Relaxed structures: Cr2TeO6

Biaxial strain was applied to Cr2TeO6 in the (001) plane. Positive strain is tensile. Indices refer to the conventional cell of the ordered crystal (P42/mnm). The atoms and the rest of the lattice relaxed, so that the only stress is the imposed one.

Cr2TeO6 (P42/mnm), spin-polarized, not the ground state, relaxed in PBE (VASP):
{"group": "P4_2/mnm", "cell": {"a": 4.595, "c": 9.152}, "sites": [["Cr", "4e", 0, 0, 0.3343], ["O", "4g", 0.1954, 0.1954, 0.5], ["O", "8j", 0.1931, 0.1931, 0.1653], ["Te", "2a", 0, 0, 0]]}

Cr2TeO6 (P42/mnm), -0.75% biaxial strain in the (001) plane, spin-polarized, not the ground state, relaxed in PBE (VASP):
{"group": "P4_2/mnm", "cell": {"a": 4.561, "c": 9.194}, "sites": [["Cr", "4e", 0, 0, 0.3339], ["O", "4g", 0.1947, 0.1947, 0.5], ["O", "8j", 0.1932, 0.1932, 0.1653], ["Te", "2a", 0, 0, 0]]}

Cr2TeO6 (P42/mnm), +0.75% biaxial strain in the (001) plane, spin-polarized, not the ground state, relaxed in PBE (VASP):
{"group": "P4_2/mnm", "cell": {"a": 4.63, "c": 9.113}, "sites": [["Cr", "4e", 0, 0, 0.3347], ["O", "4g", 0.196, 0.196, 0.5], ["O", "8j", 0.1929, 0.1929, 0.1654], ["Te", "2a", 0, 0, 0]]}

Cr2TeO6 (P42/mnm), +1.5% biaxial strain in the (001) plane, spin-polarized, not the ground state, relaxed in PBE (VASP):
{"group": "P4_2/mnm", "cell": {"a": 4.664, "c": 9.075}, "sites": [["Cr", "4e", 0, 0, 0.335], ["O", "4g", 0.1964, 0.1964, 0.5], ["O", "8j", 0.1927, 0.1927, 0.1655], ["Te", "2a", 0, 0, 0]]}

Cr2TeO6 (P42/mnm), +1.5% biaxial strain in the (001) plane, other dimensions held, spin-polarized, not the ground state, relaxed in PBE (VASP):
{"group": "P4_2/mnm", "cell": {"a": 4.664, "c": 9.152}, "sites": [["Cr", "4e", 0, 0, 0.3348], ["O", "4g", 0.1958, 0.1958, 0.5], ["O", "8j", 0.1923, 0.1923, 0.1653], ["Te", "2a", 0, 0, 0]]}
